Computed properties of In5AlN3P3 (P3m1)

The starting structure is that of InN (P6_3mc), with 1/6 of the In replaced by Al and 1/2 of the N replaced by P in one ordered arrangement.

Method
r2SCAN: meta-GGA DFT (our DFT code), gave the structure
HSE06: hybrid DFT (our DFT code), relaxed for itself
PBEsol: plane-wave DFT (our DFT code), relaxed for itself

Computing times, on virtual CPUs of a shared AMD EPYC server
Method | k-points | One run
r2SCAN (our DFT code) | 9×9×2 | 68 s on 1 CPU
PBEsol (our DFT code) | 9×9×2 | 30 s on 1 CPU
r2SCAN+SOC (our DFT code) | 9×9×2 | 2.5 min on 2 CPUs
MS-B86bl (VASP) | 9×9×2 | not given
HSE06 (our DFT code) | 9×9×2 | 3.7 min on 6 CPUs
HSE12s (our DFT code) | 9×9×2 | 2.7 min on 6 CPUs
One run is the wall time to compute the 12-atom cell from scratch, at fixed geometry with those k-points, plus any analysis of its bands, orbitals and charges, which differs between methods.

The formation energy's elemental references include orthorhombic P. The hardness isn't simulated, but is estimated as 0.151 times the shear modulus, by Teter's empirical rule. In tests on known covalent crystals, that was typically within 20% of the measured hardness, and at times 50% off. It leaves out the hardening of real samples by alloying, dopants and other defects. HSE06 tends to make a metal's bands too wide and its moments too large, so a GGA is often nearer to measurement.

Structure
The crystal is trigonal (P3m1). Its primitive cell in POSCAR format:
In5AlN3P3
1.0
0 3.2863 1.8974
0 -3.2863 1.8974
18.6856 0 0
N Al P In
3 1 3 5
Direct
0.3333 0.6667 0.1072
0.6667 0.3333 0.6451
0.3333 0.6667 0.7916
0.3333 0.6667 0.0065
0.6667 0.3333 0.2758
0.3333 0.6667 0.4696
0.6667 0.3333 0.9612
0.6667 0.3333 0.1388
0.6667 0.3333 0.5292
0.3333 0.6667 0.3349
0.6667 0.3333 0.8237
0.3333 0.6667 0.6764

Properties
Property | Method and value
Formation energy (eV/atom) | r2SCAN gives −0.198, HSE06 gives −0.091, PBEsol gives −0.076
Volume per atom (Å³) | r2SCAN gives 19.42, HSE06 gives 19.31, PBEsol gives 19.21
Bulk modulus (GPa) | HSE06 gives 97, PBEsol gives 92
Vickers hardness estimate (GPa) | HSE06 gives 6.3, PBEsol gives 5.7

It has no band gap in r2SCAN. It has none in HSE06 or HSE12s either.

Stability
At 0 K, r2SCAN finds no imaginary vibration at the zone centre.